Relaxed structures: MnCoGe

In MnCoGe, one Ge atom in 12 was replaced by Ni or Pb. All runs used one cell of 36 atoms, in which the atoms and the lattice relaxed.

Ni substituting for Ge in MnCoGe (P63/mmc), 1 in 12, spin-polarized, relaxed in PBEsol:
{"group": "P-62m", "cell": {"a": 6.96, "c": 9.975}, "sites": [["Co", "2e", 0, 0, 0.2527], ["Co", "3f", 0, 0.3383, 0], ["Co", "3g", 0, 0.3333, 0.5], ["Co", "4h", "1/3", "2/3", 0.2485], ["Ge", "1b", 0, 0, 0.5], ["Ge", "2c", "1/3", "2/3", 0], ["Ge", "2d", "1/3", "2/3", 0.5], ["Ge", "6i", 0, 0.3331, 0.2459], ["Mn", "6i", 0, 0.666, 0.3736], ["Mn", "6i", 0, 0.6744, 0.1212], ["Ni", "1a", 0, 0, 0]]}

Ni substituting for Ge in MnCoGe (P63/mmc), 1 in 12, spin-polarized, relaxed in r2SCAN (doubtful):
{"group": "P-62m", "cell": {"a": 7.021, "c": 10.663}, "sites": [["Co", "2e", 0, 0, 0.2561], ["Co", "3f", 0, 0.3327, 0], ["Co", "3g", 0, 0.3339, 0.5], ["Co", "4h", "1/3", "2/3", 0.255], ["Ge", "1b", 0, 0, 0.5], ["Ge", "2c", "1/3", "2/3", 0], ["Ge", "2d", "1/3", "2/3", 0.5], ["Ge", "6i", 0, 0.3321, 0.2452], ["Mn", "6i", 0, 0.667, 0.375], ["Mn", "6i", 0, 0.6691, 0.1244], ["Ni", "1a", 0, 0, 0]]}

Pb substituting for Ge in MnCoGe (P63/mmc), 1 in 12, spin-polarized, relaxed in PBEsol:
{"group": "P-62m", "cell": {"a": 7.025, "c": 10.117}, "sites": [["Co", "2e", 0, 0, 0.2641], ["Co", "3f", 0, 0.3506, 0], ["Co", "3g", 0, 0.3326, 0.5], ["Co", "4h", "1/3", "2/3", 0.2533], ["Ge", "1b", 0, 0, 0.5], ["Ge", "2c", "1/3", "2/3", 0], ["Ge", "2d", "1/3", "2/3", 0.5], ["Ge", "6i", 0, 0.3316, 0.2505], ["Mn", "6i", 0, 0.6598, 0.1293], ["Mn", "6i", 0, 0.6637, 0.3768], ["Pb", "1a", 0, 0, 0]]}

Pb substituting for Ge in MnCoGe (P63/mmc), 1 in 12, spin-polarized, relaxed in r2SCAN (doubtful):
{"group": "P-62m", "cell": {"a": 7.108, "c": 10.719}, "sites": [["Co", "2e", 0, 0, 0.262], ["Co", "3f", 0, 0.3527, 0], ["Co", "3g", 0, 0.3342, 0.5], ["Co", "4h", "1/3", "2/3", 0.2544], ["Ge", "1b", 0, 0, 0.5], ["Ge", "2c", "1/3", "2/3", 0], ["Ge", "2d", "1/3", "2/3", 0.5], ["Ge", "6i", 0, 0.3306, 0.2499], ["Mn", "6i", 0, 0.6561, 0.1284], ["Mn", "6i", 0, 0.665, 0.3762], ["Pb", "1a", 0, 0, 0]]}
